Relaxed structures: Cu2Al3

In Cu2Al3, one Al atom in 18 (11-fold site) was replaced by Cd or Hg. All runs used one cell of 30 atoms, in which the atoms and the lattice relaxed.

Cd substituting for Al (11-fold site) in Cu2Al3 (P-3m1), 1 in 18, relaxed in r2SCAN (VASP):
{"group": "P31m", "cell": {"a": 7.139, "c": 10.006}, "sites": [["Al", "1a", 0, 0, 0.1775], ["Al", "2b", "1/3", "2/3", 0.1753], ["Al", "2b", "1/3", "2/3", 0.6751], ["Al", "3c", 0, 0.3286, 0.4972], ["Al", "3c", 0, 0.3352, 0.9999], ["Al", "3c", 0, 0.6633, 0.8255], ["Al", "3c", 0, 0.6659, 0.3247], ["Cd", "1a", 0, 0, 0.6791], ["Cu", "1a", 0, 0, 0.415], ["Cu", "1a", 0, 0, 0.9346], ["Cu", "2b", "1/3", "2/3", 0.4212], ["Cu", "2b", "1/3", "2/3", 0.9202], ["Cu", "3c", 0, 0.6527, 0.5763], ["Cu", "3c", 0, 0.6679, 0.0798]]}

Cd substituting for Al (11-fold site) in Cu2Al3 (P-3m1), 1 in 18, relaxed in PBEsol (GPAW):
{"group": "P31m", "cell": {"a": 7.147, "c": 10.006}, "sites": [["Al", "1a", 0, 0, 0.1778], ["Al", "2b", "1/3", "2/3", 0.176], ["Al", "2b", "1/3", "2/3", 0.6758], ["Al", "3c", 0, 0.328, 0.4981], ["Al", "3c", 0, 0.3353, 0], ["Al", "3c", 0, 0.6648, 0.8244], ["Al", "3c", 0, 0.6659, 0.3241], ["Cd", "1a", 0, 0, 0.6788], ["Cu", "1a", 0, 0, 0.4158], ["Cu", "1a", 0, 0, 0.9341], ["Cu", "2b", "1/3", "2/3", 0.4223], ["Cu", "2b", "1/3", "2/3", 0.9208], ["Cu", "3c", 0, 0.6531, 0.5757], ["Cu", "3c", 0, 0.6681, 0.0788]]}

Hg substituting for Al (11-fold site) in Cu2Al3 (P-3m1), 1 in 18, relaxed in r2SCAN (VASP):
{"group": "P31m", "cell": {"a": 7.142, "c": 10.002}, "sites": [["Al", "1a", 0, 0, 0.8217], ["Al", "2b", "1/3", "2/3", 0.3247], ["Al", "2b", "1/3", "2/3", 0.8248], ["Al", "3c", 0, 0.334, 0.6757], ["Al", "3c", 0, 0.3356, 0.1754], ["Al", "3c", 0, 0.6636, 0.9993], ["Al", "3c", 0, 0.673, 0.5026], ["Cu", "1a", 0, 0, 0.0625], ["Cu", "1a", 0, 0, 0.5858], ["Cu", "2b", "1/3", "2/3", 0.0805], ["Cu", "2b", "1/3", "2/3", 0.5784], ["Cu", "3c", 0, 0.331, 0.9207], ["Cu", "3c", 0, 0.3503, 0.4244], ["Hg", "1a", 0, 0, 0.3191]]}

Hg substituting for Al (11-fold site) in Cu2Al3 (P-3m1), 1 in 18, relaxed in PBEsol (GPAW):
{"group": "P31m", "cell": {"a": 7.153, "c": 10.01}, "sites": [["Al", "1a", 0, 0, 0.8215], ["Al", "2b", "1/3", "2/3", 0.324], ["Al", "2b", "1/3", "2/3", 0.8241], ["Al", "3c", 0, 0.3341, 0.6763], ["Al", "3c", 0, 0.3349, 0.1762], ["Al", "3c", 0, 0.6636, 0.9993], ["Al", "3c", 0, 0.6735, 0.5022], ["Cu", "1a", 0, 0, 0.0626], ["Cu", "1a", 0, 0, 0.5852], ["Cu", "2b", "1/3", "2/3", 0.0797], ["Cu", "2b", "1/3", "2/3", 0.5773], ["Cu", "3c", 0, 0.3309, 0.9216], ["Cu", "3c", 0, 0.3502, 0.425], ["Hg", "1a", 0, 0, 0.3193]]}
